Relaxed structures: YC2

In YC2, every C atom was replaced by B or Si. Each began in the structure of YC2, and the atoms and the lattice relaxed within its symmetry.

YC2 (C2/m), relaxed in N12 (VASP):
{"group": "C2/m", "cell": {"a": 5.097, "b": 5.025, "c": 6.109, "beta": 100.44}, "sites": [["C", "4i", 0.0893, 0.5, 0.0909], ["C", "4i", 0.211, 0.5, 0.3077], ["Y", "4i", 0.206, 0, 0.3049]]}

YC2 (C2/m), relaxed in HSE12+SOC (our DFT code):
{"group": "C2/m", "cell": {"a": 5.169, "b": 5.063, "c": 6.105, "beta": 99.81}, "sites": [["C", "4i", 0.0897, 0.5, 0.0892], ["C", "4i", 0.2163, 0.5, 0.3068], ["Y", "4i", 0.2085, 0, 0.3015]]}

YB2 (Cmcm), unstable to distortion according to a learned potential, relaxed in r2SCAN (our DFT code):
{"group": "Cmcm", "cell": {"a": 5.262, "b": 5.317, "c": 6.013}, "sites": [["B", "8f", 0, 0.4215, 0.6164], ["Y", "4c", 0, 0.1204, 0.25]]}

YB2 (Cmcm), unstable to distortion according to a learned potential, relaxed in PBEsol (our DFT code):
{"group": "Cmcm", "cell": {"a": 5.173, "b": 5.236, "c": 5.995}, "sites": [["B", "8f", 0, 0.4183, 0.6158], ["Y", "4c", 0, 0.1184, 0.25]]}

YB2 (Cmcm), unstable to distortion according to a learned potential, relaxed in N12 (VASP):
{"group": "Cmcm", "cell": {"a": 5.098, "b": 5.174, "c": 5.971}, "sites": [["B", "8f", 0, 0.4165, 0.6154], ["Y", "4c", 0, 0.1157, 0.25]]}

YB2 (Cmcm), unstable to distortion according to a learned potential, relaxed in r2SCAN+SOC (our DFT code):
{"group": "Cmcm", "cell": {"a": 5.263, "b": 5.316, "c": 6.012}, "sites": [["B", "8f", 0, 0.4216, 0.6164], ["Y", "4c", 0, 0.1203, 0.25]]}

YB2 (started in Cmcm), unstable to distortion according to a learned potential, relaxed in HSE06 (our DFT code):
{"group": "C2/m", "cell": {"a": 5.309, "b": 5.248, "c": 5.997, "beta": 90.01}, "sites": [["B", "4i", 0.0787, 0.5, 0.6158], ["B", "4i", 0.0788, 0.5, 0.8842], ["Y", "4i", 0.1221, 0, 0.75]]}

YB2 (started in Cmcm), unstable to distortion according to a learned potential, relaxed in HSE12+SOC (our DFT code):
{"group": "C2/m", "cell": {"a": 5.312, "b": 5.249, "c": 5.992, "beta": 90.02}, "sites": [["B", "4i", 0.0784, 0.5, 0.6158], ["B", "4i", 0.0786, 0.5, 0.8843], ["Y", "4i", 0.1225, 0, 0.7501]]}

YSi2 (C2/m), unstable to distortion according to a learned potential, relaxed in r2SCAN (our DFT code):
{"group": "C2/m", "cell": {"a": 5.779, "b": 5.697, "c": 8.034, "beta": 92.51}, "sites": [["Si", "4i", 0.207, 0.5, 0.06], ["Si", "4i", 0.2464, 0.5, 0.3398], ["Y", "4i", 0.2467, 0, 0.3014]]}

YSi2 (C2/m), unstable to distortion according to a learned potential, relaxed in PBEsol (our DFT code):
{"group": "C2/m", "cell": {"a": 5.648, "b": 5.595, "c": 7.958, "beta": 92.96}, "sites": [["Si", "4i", 0.2163, 0.5, 0.0626], ["Si", "4i", 0.2474, 0, 0.6529], ["Y", "4i", 0.2488, 0.5, 0.7023]]}

YSi2 (C2/m), unstable to distortion according to a learned potential, relaxed in r2SCAN+SOC (our DFT code):
{"group": "C2/m", "cell": {"a": 5.776, "b": 5.699, "c": 8.034, "beta": 92.48}, "sites": [["Si", "4i", 0.2076, 0.5, 0.06], ["Si", "4i", 0.2461, 0.5, 0.3398], ["Y", "4i", 0.2462, 0, 0.3014]]}

YSi2 (C2/m), unstable to distortion according to a learned potential, relaxed in HSE06 (our DFT code):
{"group": "C2/m", "cell": {"a": 5.733, "b": 5.673, "c": 8.004, "beta": 92.56}, "sites": [["Si", "4i", 0.2106, 0.5, 0.0621], ["Si", "4i", 0.2463, 0.5, 0.3429], ["Y", "4i", 0.246, 0, 0.2993]]}

YSi2 (C2/m), unstable to distortion according to a learned potential, relaxed in HSE12+SOC (our DFT code):
{"group": "C2/m", "cell": {"a": 5.733, "b": 5.673, "c": 7.997, "beta": 92.52}, "sites": [["Si", "4i", 0.2102, 0.5, 0.0623], ["Si", "4i", 0.246, 0.5, 0.3425], ["Y", "4i", 0.2458, 0, 0.2993]]}

YB2 (C2/m), held on the lattice of YC2, relaxed in r2SCAN (our DFT code):
{"group": "C2/m", "cell": {"a": 5.164, "b": 5.081, "c": 6.137, "beta": 100.2}, "sites": [["B", "4i", 0.0276, 0.5, 0.1286], ["B", "4i", 0.0756, 0.5, 0.3921], ["Y", "4i", 0.0742, 0, 0.2579]]}

YB2 (C2/m), held on the lattice of YC2, relaxed in PBEsol (our DFT code):
{"group": "C2/m", "cell": {"a": 5.1, "b": 5.028, "c": 6.109, "beta": 100.14}, "sites": [["B", "4i", 0.0311, 0.5, 0.129], ["B", "4i", 0.0787, 0.5, 0.3934], ["Y", "4i", 0.0735, 0, 0.2563]]}

YB2 (C2/m), held on the lattice of YC2, relaxed in N12 (VASP):
{"group": "C2/m", "cell": {"a": 5.098, "b": 5.025, "c": 6.109, "beta": 100.44}, "sites": [["B", "4i", 0.0274, 0.5, 0.1287], ["B", "4i", 0.0774, 0.5, 0.3931], ["Y", "4i", 0.0694, 0, 0.2575]]}

YB2 (C2/m), held on the lattice of YC2, relaxed in r2SCAN+SOC (our DFT code):
{"group": "C2/m", "cell": {"a": 5.166, "b": 5.081, "c": 6.135, "beta": 100.17}, "sites": [["B", "4i", 0.0278, 0.5, 0.1286], ["B", "4i", 0.0757, 0.5, 0.3921], ["Y", "4i", 0.0745, 0, 0.2579]]}

YB2 (C2/m), held on the lattice of YC2, relaxed in HSE06 (our DFT code):
{"group": "C2/m", "cell": {"a": 5.166, "b": 5.066, "c": 6.116, "beta": 99.91}, "sites": [["B", "4i", 0.0305, 0.5, 0.1288], ["B", "4i", 0.0761, 0.5, 0.3919], ["Y", "4i", 0.0782, 0, 0.2579]]}

YB2 (C2/m), held on the lattice of YC2, relaxed in HSE12+SOC (our DFT code):
{"group": "C2/m", "cell": {"a": 5.169, "b": 5.063, "c": 6.105, "beta": 99.81}, "sites": [["B", "4i", 0.0311, 0.5, 0.1287], ["B", "4i", 0.0764, 0.5, 0.3919], ["Y", "4i", 0.0796, 0, 0.2578]]}
